VCrIr3Co3 (P-6m2)

VCrIr3Co3 was modelled from Cr2Ir3Co3 (P-6m2) by replacing 50% of the Cr by V in an ordered pattern.

How was it computed?
We optimised the atoms and lattice with plane-wave r2SCAN, keeping the symmetry. For comparison we relaxed it with PBEsol and the machine-learned potential PET-OMat-S.

Computing times, on virtual CPUs of a shared AMD EPYC server
Method | k-points | One run
r2SCAN | 8×8×10 | 3.6 min on 1 CPU
PBEsol | 8×8×10 | 2 min on 1 CPU
r2SCAN+rVV10 | 8×8×10 | 2.4 min on 1 CPU
PET-OMat-S | n/a | under 1 s on 1 CPU
PBEsol+DMFT (w2dynamics) | 12×12×12 | not given
One run is the wall time to compute the 8-atom cell from scratch, at fixed geometry with those k-points, plus any analysis of its bands, orbitals and charges, which differs between methods. DMFT's k-points and times are for primitive cells, which can have fewer atoms, and one run covers its bands and all the iterations of its loop.

r2SCAN tends to overstate a metal's moments. Bulk VCrIr3Co3 was computed with parallel spins. At its relaxed geometry under PBEsol, one antiparallel start ends within 15 meV per magnetic atom, so the true order is left open. That test may not hold for r2SCAN, which finds much larger moments.

Where are the atoms?
The crystal is hexagonal (P-6m2). Its primitive cell in POSCAR format:
VCrIr3Co3
1.0
5.3185 0 0
-2.6592 4.6059 0
0 0 4.1491
V Cr Co Ir
1 1 3 3
Direct
0 0 0
0.3333 0.6667 0.5
0.497 0.503 0
0.0061 0.503 0
0.497 0.9939 0
0.831 0.169 0.5
0.3381 0.169 0.5
0.831 0.6619 0.5

What is known of its stability?
At 0 K, r2SCAN finds no imaginary vibration at the zone centre. Its r2SCAN energy of mixing from Cr2Ir3Co3 and V2Ir3Co3 in the P-6m2 structure is −25 meV/atom.

What does the calculation predict?
Property | r2SCAN | PBEsol | PET-OMat-S
Formation energy (eV/atom) | n/a | −0.234 | −0.222
Spin moment per atom (μB) | n/a | 0.03 | n/a
Volume per atom (Å³) | n/a | 12.08 | 12.54
Bulk modulus (GPa) | n/a | 296 | 234

The hybrid HSE06 in a DFT program has no result, as its electronic state failed the program's own checks. The hybrid HISS in a DFT program has no result, as its electronic state failed the program's own checks. Dynamical mean-field theory (PBEsol+DMFT in w2dynamics; U = 7.3 eV and J = 0.88 eV on Co d; U = 4.5 eV and J = 0.7 eV on Cr d; U = 4.9 eV and J = 0.64 eV on V d) describes the paramagnet at 600 K. Such results depend on U and J. The paramagnet is a Fermi liquid. It has a mass enhancement of 1.6 and no large unscreened d moment.